Relaxed structures: La2FeRhSi4

In La2FeRhSi4, a fraction x of the Fe atoms was replaced by Os. Every composition used one cell of 16 atoms with 2 of these sites, and the atoms and the lattice relaxed.

La4FeOsRh2Si8 (Cm), relaxed in PBEsol (VASP):
{"group": "Cm", "cell": {"a": 8.387, "b": 8.154, "c": 8.808, "beta": 103.78}, "sites": [["Fe", "2a", 0.3232, 0, 0.2929], ["La", "2a", 0.4997, 0, 0.9991], ["La", "2a", 0.4998, 0.5, 0.9993], ["La", "4b", 0.3961, 0.2498, 0.5839], ["Os", "2a", 0.3231, 0.5, 0.2925], ["Rh", "4b", 0.0726, 0.25, 0.2905], ["Si", "2a", 0.1006, 0.5, 0.4252], ["Si", "2a", 0.1119, 0, 0.4253], ["Si", "2a", 0.1796, 0, 0.7185], ["Si", "2a", 0.18, 0.5, 0.7188], ["Si", "4b", 0.2165, 0.2496, 0.8662], ["Si", "4b", 0.2897, 0.2431, 0.1588]]}

La2OsRhSi4 (Pm), relaxed in r2SCAN (VASP):
{"group": "Pm", "cell": {"a": 4.273, "b": 4.137, "c": 8.897, "beta": 103.88}, "sites": [["La", "1a", 0.9991, 0, 0.9986], ["La", "1b", 0.7927, 0.5, 0.5852], ["Os", "1a", 0.6464, 0, 0.2926], ["Rh", "1b", 0.1455, 0.5, 0.2909], ["Si", "1a", 0.2125, 0, 0.4248], ["Si", "1a", 0.3607, 0, 0.7203], ["Si", "1b", 0.4317, 0.5, 0.8646], ["Si", "1b", 0.579, 0.5, 0.1582]]}

La2OsRhSi4 (Pm), relaxed in PBEsol (VASP):
{"group": "Pm", "cell": {"a": 4.224, "b": 4.111, "c": 8.821, "beta": 103.84}, "sites": [["La", "1a", 0.9992, 0, 0.9982], ["La", "1b", 0.7926, 0.5, 0.5854], ["Os", "1a", 0.6465, 0, 0.2929], ["Rh", "1b", 0.1453, 0.5, 0.2906], ["Si", "1a", 0.2139, 0, 0.4277], ["Si", "1a", 0.36, 0, 0.7198], ["Si", "1b", 0.4323, 0.5, 0.8649], ["Si", "1b", 0.5778, 0.5, 0.1556]]}
